Relaxed structures: In3GaAl4N8

One point defect at a time was put into In3GaAl4N8: N vacancy (site 2 of 8); Al vacancy (site 3 of 4). The perfect cell has 32 atoms. Its lattice was held, and the atoms relaxed.

In3GaAl4N8 (Cm), relaxed in r2SCAN:
{"group": "Cm", "cell": {"a": 22.106, "b": 3.263, "c": 5.681, "beta": 104.85}, "sites": [["Al", "2a", 0.0739, 0.5, 0.9046], ["Al", "2a", 0.0753, 0, 0.4124], ["Al", "2a", 0.3327, 0, 0.6599], ["Al", "2a", 0.453, 0.5, 0.6191], ["Ga", "2a", 0.3317, 0.5, 0.1707], ["In", "2a", 0.2015, 0.5, 0.3679], ["In", "2a", 0.2045, 0, 0.8712], ["In", "2a", 0.4534, 0, 0.117], ["N", "2a", 0.0437, 0, 0.7113], ["N", "2a", 0.0533, 0.5, 0.2199], ["N", "2a", 0.1617, 0.5, 0.9919], ["N", "2a", 0.1621, 0, 0.5005], ["N", "2a", 0.3038, 0.5, 0.4791], ["N", "2a", 0.3066, 0, 0.964], ["N", "2a", 0.421, 0.5, 0.2829], ["N", "2a", 0.4218, 0, 0.7276]]}

In3GaAl4N8 (Cm), relaxed in PBEsol:
{"group": "Cm", "cell": {"a": 22.099, "b": 3.264, "c": 5.676, "beta": 104.85}, "sites": [["Al", "2a", 0.0738, 0.5, 0.9045], ["Al", "2a", 0.0752, 0, 0.4125], ["Al", "2a", 0.3325, 0, 0.6599], ["Al", "2a", 0.453, 0.5, 0.6195], ["Ga", "2a", 0.3314, 0.5, 0.1701], ["In", "2a", 0.2017, 0.5, 0.3682], ["In", "2a", 0.2046, 0, 0.8713], ["In", "2a", 0.4535, 0, 0.117], ["N", "2a", 0.0438, 0, 0.7114], ["N", "2a", 0.0533, 0.5, 0.2199], ["N", "2a", 0.1619, 0.5, 0.9922], ["N", "2a", 0.1623, 0, 0.5004], ["N", "2a", 0.3038, 0.5, 0.4786], ["N", "2a", 0.3064, 0, 0.9643], ["N", "2a", 0.4209, 0.5, 0.282], ["N", "2a", 0.4218, 0, 0.728]]}

In3GaAl4N8 (Cm), relaxed in r2SCAN+D4:
{"group": "Cm", "cell": {"a": 22.048, "b": 3.254, "c": 5.665, "beta": 104.85}, "sites": [["Al", "2a", 0.0738, 0.5, 0.9046], ["Al", "2a", 0.0753, 0, 0.4125], ["Al", "2a", 0.3327, 0, 0.6598], ["Al", "2a", 0.453, 0.5, 0.6192], ["Ga", "2a", 0.3316, 0.5, 0.1707], ["In", "2a", 0.2015, 0.5, 0.3679], ["In", "2a", 0.2046, 0, 0.8713], ["In", "2a", 0.4534, 0, 0.1168], ["N", "2a", 0.0437, 0, 0.7113], ["N", "2a", 0.0533, 0.5, 0.2199], ["N", "2a", 0.1617, 0.5, 0.9918], ["N", "2a", 0.1621, 0, 0.5006], ["N", "2a", 0.3038, 0.5, 0.479], ["N", "2a", 0.3066, 0, 0.9641], ["N", "2a", 0.421, 0.5, 0.2829], ["N", "2a", 0.4218, 0, 0.7276]]}

A neutral N vacancy (site 2 of 8) in In3GaAl4N8 (Cm), 32-atom cell, relaxed in r2SCAN:
31
Lattice="0 6.5259 0 1.8385 -3.263 -5.3752 -11.0259 -1.6315 -0.7766" pbc="T T T"
N -4.966 -3.286 -5.649
N -1.739 -1.632 -5.602
N -4.961 0.022 -5.647
N -1.736 1.633 -5.56
In -2.886 -3.259 -4.965
Al 0.024 -1.632 -4.984
In -2.881 -0.003 -4.96
Al 0.034 1.632 -4.966
N -7.941 -3.261 -4.576
N -7.946 -0.004 -4.586
Al -6.108 -3.167 -4.143
Al -6.112 -0.098 -4.15
Al -8.863 -1.633 -4.034
Al -8.835 1.631 -4.042
N 0.335 0.001 -3.878
N 0.348 3.261 -3.872
N -5.81 -1.63 -3.047
N -2.712 0.065 -2.889
N -2.715 3.201 -2.894
In -3.741 -1.63 -2.265
Al -0.94 0.024 -2.316
In -4.059 1.633 -2.338
Al -0.945 3.239 -2.319
N -8.752 -1.635 -2.183
N -8.661 1.634 -2.187
Ga -6.996 -1.634 -1.425
In -9.751 0.015 -1.36
Ga -6.884 1.633 -1.408
In -9.776 3.246 -1.376
N -0.782 4.891 -1.267
N -0.746 1.635 -1.243

A neutral N vacancy (site 2 of 8) in In3GaAl4N8 (Cm), 32-atom cell, relaxed in PBEsol:
31
Lattice="0 6.527 0 1.8371 -3.2635 -5.3709 -11.0219 -1.6318 -0.7776" pbc="T T T"
N -4.957 -3.285 -5.649
N -1.747 -1.632 -5.603
N -4.952 0.021 -5.646
N -1.74 1.634 -5.56
In -2.887 -3.26 -4.963
Al 0.023 -1.632 -4.98
In -2.882 -0.002 -4.958
Al 0.034 1.632 -4.963
N -7.937 -3.262 -4.574
N -7.943 -0.003 -4.585
Al -6.099 -3.175 -4.134
Al -6.104 -0.091 -4.14
Al -8.859 -1.634 -4.034
Al -8.835 1.632 -4.043
N 0.332 0 -3.876
N 0.343 3.262 -3.871
N -5.805 -1.631 -3.039
N -2.718 0.068 -2.887
N -2.721 3.199 -2.892
In -3.744 -1.63 -2.267
Al -0.937 0.024 -2.316
In -4.063 1.633 -2.34
Al -0.942 3.24 -2.319
N -8.75 -1.635 -2.177
N -8.66 1.634 -2.182
In -9.749 0.015 -1.359
Ga -6.88 1.633 -1.409
In -9.773 3.247 -1.375
Ga -6.989 4.893 -1.423
N -0.78 4.892 -1.268
N -0.746 1.635 -1.242

A neutral N vacancy (site 2 of 8) in In3GaAl4N8 (Cm), 32-atom cell, relaxed in r2SCAN+D4:
31
Lattice="0 6.5073 0 1.8331 -3.2537 -5.3604 -10.9966 -1.6268 -0.7755" pbc="T T T"
N -4.953 -3.276 -5.635
N -1.735 -1.627 -5.589
N -4.948 0.022 -5.633
N -1.731 1.629 -5.544
In -2.88 -3.25 -4.951
Al 0.024 -1.627 -4.97
Al 0.034 1.627 -4.952
In -2.874 -0.003 -4.947
N -7.92 -3.252 -4.564
N -7.925 -0.004 -4.575
Al -6.091 -3.161 -4.131
Al -6.095 -0.095 -4.137
Al -8.839 -1.629 -4.024
Al -8.812 1.627 -4.033
N 0.334 0.001 -3.867
N 0.346 3.252 -3.861
N -5.793 -1.626 -3.038
N -2.707 0.068 -2.881
N -2.71 3.189 -2.886
In -3.731 -1.625 -2.258
Al -0.938 0.025 -2.31
In -4.056 1.628 -2.335
Al -0.943 3.229 -2.313
N -8.729 -1.631 -2.178
N -8.636 1.629 -2.182
Ga -6.976 -1.63 -1.422
In -9.724 0.016 -1.357
Ga -6.863 1.629 -1.407
In -9.75 3.236 -1.374
N -0.78 4.877 -1.265
N -0.743 1.631 -1.239

A neutral Al vacancy (site 3 of 4) in In3GaAl4N8 (Cm), 32-atom cell, spin-polarized, relaxed in r2SCAN:
31
Lattice="0 6.5259 0 1.8385 -3.263 -5.3752 -11.0259 -1.6315 -0.7766" pbc="T T T"
N -4.982 -3.259 -5.641
N -1.742 -1.628 -5.611
N -5 -0.005 -5.628
In -2.894 -3.271 -5.037
Al 0.037 -1.628 -5.013
In -2.908 0.006 -5.033
N -7.922 -3.264 -4.552
N -7.999 0.001 -4.525
Al -6.111 3.265 -4.053
Al -8.825 -1.664 -3.976
Al -6.147 -0.003 -4.048
Al -8.83 1.663 -3.979
N 0.391 3.507 -3.751
N 0.395 -0.243 -3.747
N -5.831 -1.631 -3.039
N -2.668 0.026 -2.976
N -5.844 1.63 -3.03
N -2.67 3.238 -2.977
Al -0.91 0.039 -2.385
Al -0.91 3.227 -2.384
In -3.75 -1.631 -2.342
In -3.806 1.631 -2.315
N -8.759 -1.651 -2.117
N -8.774 1.65 -2.12
N -0.647 4.896 -1.561
Ga -7.019 1.637 -1.4
Ga -6.997 4.888 -1.402
In -9.786 -0.003 -1.318
N -0.772 1.633 -1.291
In -9.862 3.265 -1.282
N -3.651 4.889 -0.294

A neutral Al vacancy (site 3 of 4) in In3GaAl4N8 (Cm), 32-atom cell, spin-polarized, relaxed in r2SCAN+D4:
31
Lattice="0 6.5073 0 1.8331 -3.2537 -5.3604 -10.9966 -1.6268 -0.7755" pbc="T T T"
N -4.968 -3.251 -5.626
N -1.741 -1.624 -5.598
N -4.985 -0.004 -5.612
In -2.884 -3.268 -5.028
Al 0.036 -1.624 -5.002
In -2.897 0.011 -5.024
N -7.902 -3.254 -4.539
N -7.978 0.001 -4.511
Al -8.804 -1.658 -3.967
Al -6.13 -0.003 -4.037
Al -8.807 1.659 -3.968
Al -6.094 3.256 -4.042
N 0.392 -0.238 -3.741
N 0.389 3.494 -3.744
N -5.813 -1.626 -3.028
N -2.664 0.026 -2.971
N -5.831 1.626 -3.021
N -2.665 3.228 -2.973
Al -0.909 0.04 -2.381
Al -0.909 3.215 -2.38
In -3.74 -1.626 -2.33
In -3.8 1.626 -2.312
N -8.74 -1.648 -2.111
N -8.753 1.647 -2.113
N -0.654 4.882 -1.554
Ga -7.001 1.633 -1.396
Ga -6.98 4.874 -1.399
In -9.763 -0.003 -1.314
N -0.771 1.628 -1.289
In -9.844 3.256 -1.276
N -3.608 4.875 -0.282
